Monoclinic Hf3TiTa4Cr4 from first principles

This crystal was derived from TiTaCr (Imma) by replacing 75% of the Ti by Hf in an ordered pattern.

How was it computed?
r2SCAN: meta-GGA DFT (our DFT code), gave the structure
HSE06: hybrid DFT (our DFT code), relaxed for itself
PBEsol: plane-wave DFT (our DFT code), relaxed for itself
SevenNet-0: machine-learned potential, relaxed for itself

Computing times, on virtual CPUs of a shared AMD EPYC server
Method | k-points | One run
r2SCAN (our DFT code) | 7×7×5 | 2.5 min on 1 CPU
r2SCAN (VASP) | 7×7×5 | not given
PBEsol (our DFT code) | 7×7×5 | 1.7 min on 1 CPU
r2SCAN+rVV10 (our DFT code) | 7×7×5 | 2.6 min on 4 CPUs
HSE06 (our DFT code) | 7×7×5 | 72 s on 12 CPUs
SevenNet-0 | n/a | under 1 s on 1 CPU
One run is the wall time to compute the 12-atom cell from scratch, at fixed geometry with those k-points, plus any analysis of its bands, orbitals and charges, which differs between methods.

The properties listed below are for a state with no moment on Cr. HSE06 tends to make a metal's bands too wide and its moments too large, so a GGA is often nearer to measurement. The density of states is a broadened average over interpolated bands, and can be 20% or more from the value at the Fermi level itself.

What does the calculation predict?
Property | Method and value
Formation energy (eV/atom) | r2SCAN gives 0.277, HSE06 gives 0.539, PBEsol gives 0.171, SevenNet-0 gives 0.169
Volume per atom (Å³) | r2SCAN gives 16.61, HSE06 gives 16.66, PBEsol gives 16.24, SevenNet-0 gives 16.92
Bulk modulus (GPa) | PBEsol gives 180, SevenNet-0 gives 173
Density of states within 0.4 eV of E_F (states/eV per atom) | r2SCAN gives 0.94, HSE06 gives 0.61, PBEsol gives 0.98
Shear modulus (GPa) | PBEsol gives 61, SevenNet-0 gives 36
Debye temperature from elasticity (K) | PBEsol gives 288, SevenNet-0 gives 225

It has no band gap in r2SCAN. It has none in HSE06 either.

What is known of its stability?
At 0 K, PBEsol finds no imaginary vibration at the zone centre, though SevenNet-0 finds a vibration that is very soft or unstable. In r2SCAN it is unstable against its elements.

Where are the atoms?
The crystal is monoclinic, P2/m (No. 10), with a = 5.596 Å, b = 4.970 Å, c = 7.167 Å, β = 90.2°. Its sites are Hf 1d (1/2, 0, 0), 1f (0, 1/2, 1/2), 1a (0, 0, 0); Ti 1h (1/2, 1/2, 1/2); Cr 4o (0.259, 0.255, 0.254); Ta 2n (0.744, 1/2, 0.125), 2m (0.259, 0, 0.618).